Computed properties of WTiZrSnS8 (P-1)

This crystal was derived from WTiSn2S8 (C2/m; itself made from SnS2 by substitution) by replacing 50% of the Sn by Zr in an ordered pattern.

The geometry is from r2SCAN (500 eV cutoff) under symmetry constraints. Values from the hybrid HSE06, PBEsol and the machine-learned potential PET-MAD-S 1.6 follow a separate relaxation.

Computing times, on virtual CPUs of a shared AMD EPYC server
Method | k-points | One run
r2SCAN | 6×6×6 | 1.9 min on 2 CPUs
PBEsol | 6×6×6 | 1.8 min on 1 CPU
r2SCAN+D3(BJ)-ATM | 6×6×6 | 2.1 min on 1 CPU
HSE06 | 6×6×6 | 1.7 min on 8 CPUs
HSEsol | 6×6×6 | 1.7 min on 8 CPUs
PET-MAD-S 1.6 | n/a | under 1 s on 1 CPU
One run is the wall time to compute the 12-atom cell from scratch, at fixed geometry with those k-points, plus any analysis of its bands, orbitals and charges, which differs between methods.

The formation energy's elemental references include the S8 molecule. HSE06 tends to make a metal's bands too wide and its moments too large, so a GGA is often nearer to measurement. The density of states is a broadened average over interpolated bands, and can be 20% or more from the value at the Fermi level itself.

The crystal is triclinic (P-1). Its primitive cell in POSCAR format:
WTiZrSnS8
1.0
6.2484 -3.8698 0.2289
6.1289 3.6618 0.0714
-3.9844 -0.0539 5.6159
S Ti Zr Sn W
8 1 1 1 1
Direct
0.2241 0.2489 0.7451
0.2276 0.7702 0.2394
0.2352 0.2336 0.2263
0.7704 0.2304 0.2508
0.7759 0.7511 0.2549
0.7724 0.2298 0.7606
0.7648 0.7664 0.7737
0.2296 0.7696 0.7492
0 0 0.5
0 0.5 0.5
0.5 0 0.5
0 0 0

Property | r2SCAN | HSE06 | PBEsol | PET-MAD-S 1.6
Formation energy (eV/atom) | −1.058 | −0.962 | −0.948 | −1.087
Volume per atom (Å³) | 22.17 | 22.18 | 21.20 | 21.99
Bulk modulus (GPa) | n/a | n/a | 36 | 35
Density of states within 0.4 eV of E_F (states/eV per atom) | 0.33 | 0.24 | 0.35 | n/a
Shear modulus (GPa) | n/a | n/a | 26 | 26
Debye temperature from elasticity (K) | n/a | n/a | 283 | 286

It has no band gap in r2SCAN, and the states at the Fermi level are mainly W d and S p. It has none in HSE06 or HSEsol either.

At 0 K, r2SCAN finds no imaginary vibration at the zone centre.